Pd3Ni3Ag2AuGa6 (R3)

This crystal was built from PdNiAuIn2 (P3m1; itself made from Ni2In3 by substitution) by replacing 66.7% of the Au by Ag in an ordered pattern, then replacing In by Ga.

Method
r2SCAN: meta-GGA DFT (our DFT code), gave the structure
HSE06: hybrid DFT (our DFT code), relaxed for itself
PET-OMat-S: machine-learned potential, relaxed for itself

Computing times, on virtual CPUs of a shared AMD EPYC server
Method | k-points | One run
r2SCAN (our DFT code) | 5×5×5 | 2.6 min on 1 CPU
r2SCAN (VASP) | 5×5×5 | not given
TM (VASP) | 5×5×5 | not given
r2SCAN+rVV10 (our DFT code) | 5×5×5 | 1.7 min on 1 CPU
HSE06 (our DFT code) | 5×5×5 | 2.1 min on 8 CPUs
PET-OMat-S | n/a | under 1 s on 1 CPU
One run is the wall time to compute the 15-atom cell from scratch, at fixed geometry with those k-points, plus any analysis of its bands, orbitals and charges, which differs between methods.

The properties listed below are for a state with no moment on Ni. HSE06 tends to make a metal's bands too wide and its moments too large, so a GGA is often nearer to measurement. The density of states is a broadened average over interpolated bands, and can be 20% or more from the value at the Fermi level itself.

Structure
data_Pd3Ni3Ag2AuGa6
_symmetry_space_group_name_H-M 'R3'
_symmetry_Int_Tables_number 146
_cell_length_a 7.08
_cell_length_b 7.08
_cell_length_c 16.082
_cell_angle_alpha 90
_cell_angle_beta 90
_cell_angle_gamma 120
loop_
_atom_site_label
_atom_site_fract_x
_atom_site_fract_y
_atom_site_fract_z
Ni1 0.3345 0.3332 0.0377
Pd1 0 0 0.2841
Pd2 0 0 0.6172
Pd3 0 0 0.9518
Ga1 0.3353 0.3333 0.2066
Ga2 0.0013 0.334 0.0182
Ag1 0 0 0.1197
Ag2 0 0 0.453
Au1 0 0 0.7866

Properties
Method | Formation energy (eV/atom) | Volume per atom (Å³) | Bulk modulus (GPa) | Density of states within 0.4 eV of E_F (states/eV per atom)
r2SCAN | −0.284 | 15.52 | n/a | 0.46
HSE06 | −0.359 | 15.64 | n/a | 0.36
PET-OMat-S | −0.304 | 16.05 | 112 | n/a

It has no band gap in r2SCAN. It has none in HSE06 either.

Stability
At 0 K, PET-OMat-S finds no imaginary vibration at the zone centre.